Relaxed structures: MgZnO2

In MgZnO2, one Mg atom in 8 (site 2 of 2) was replaced by Ag, La or Bi. All runs used one cell of 32 atoms, in which the atoms and the lattice relaxed.

Ag substituting for Mg (site 2 of 2) in MgZnO2 (P3m1), 1 in 8, spin-polarized, relaxed in PBEsol (VASP):
{"group": "P3m1", "cell": {"a": 6.525, "c": 10.476}, "sites": [["Ag", "1a", 0, 0, 0.0107], ["Mg", "1c", "2/3", "1/3", 0.2465], ["Mg", "3d", 0.1693, 0.3385, 0.2528], ["Mg", "3d", 0.501, 0.002, 0.9984], ["O", "1a", 0, 0, 0.2203], ["O", "1a", 0, 0, 0.6863], ["O", "1c", "2/3", "1/3", 0.4365], ["O", "1c", "2/3", "1/3", 0.943], ["O", "3d", 0.0014, 0.5007, 0.1884], ["O", "3d", 0.169, 0.3379, 0.4423], ["O", "3d", 0.1781, 0.3563, 0.932], ["O", "3d", 0.5016, 0.0032, 0.6899], ["Zn", "1a", 0, 0, 0.4941], ["Zn", "1c", "2/3", "1/3", 0.7529], ["Zn", "3d", 0.1661, 0.3321, 0.7459], ["Zn", "3d", 0.5014, 0.0028, 0.5011]]}

La substituting for Mg (site 2 of 2) in MgZnO2 (P3m1), 1 in 8, relaxed in PBEsol (VASP):
{"group": "P3m1", "cell": {"a": 6.676, "c": 10.36}, "sites": [["La", "1a", 0, 0, 0.9805], ["Mg", "1c", "2/3", "1/3", 0.2442], ["Mg", "3d", 0.0017, 0.5009, 0.9982], ["Mg", "3d", 0.1691, 0.3383, 0.2575], ["O", "1a", 0, 0, 0.2049], ["O", "1a", 0, 0, 0.7087], ["O", "1c", "2/3", "1/3", 0.4359], ["O", "1c", "2/3", "1/3", 0.9506], ["O", "3d", 0.0031, 0.5016, 0.1907], ["O", "3d", 0.1663, 0.3325, 0.4483], ["O", "3d", 0.1857, 0.3713, 0.9334], ["O", "3d", 0.5035, 0.0069, 0.6914], ["Zn", "1a", 0, 0, 0.5061], ["Zn", "1c", "2/3", "1/3", 0.7514], ["Zn", "3d", 0.1732, 0.3465, 0.7356], ["Zn", "3d", 0.503, 0.0061, 0.4983]]}

Bi substituting for Mg (site 2 of 2) in MgZnO2 (P3m1), 1 in 8, relaxed in PBEsol (VASP):
{"group": "P3m1", "cell": {"a": 6.631, "c": 10.461}, "sites": [["Bi", "1a", 0, 0, 0.995], ["Mg", "1c", "2/3", "1/3", 0.2455], ["Mg", "3d", 0.171, 0.3419, 0.2583], ["Mg", "3d", 0.5005, 0.001, 0.9978], ["O", "1a", 0, 0, 0.2128], ["O", "1a", 0, 0, 0.6985], ["O", "1c", "2/3", "1/3", 0.4353], ["O", "1c", "2/3", "1/3", 0.9481], ["O", "3d", 0.003, 0.5015, 0.1886], ["O", "3d", 0.1676, 0.3351, 0.4465], ["O", "3d", 0.1829, 0.3659, 0.932], ["O", "3d", 0.503, 0.006, 0.6918], ["Zn", "1a", 0, 0, 0.502], ["Zn", "1c", "2/3", "1/3", 0.7515], ["Zn", "3d", 0.1702, 0.3404, 0.7358], ["Zn", "3d", 0.5029, 0.0059, 0.5004]]}
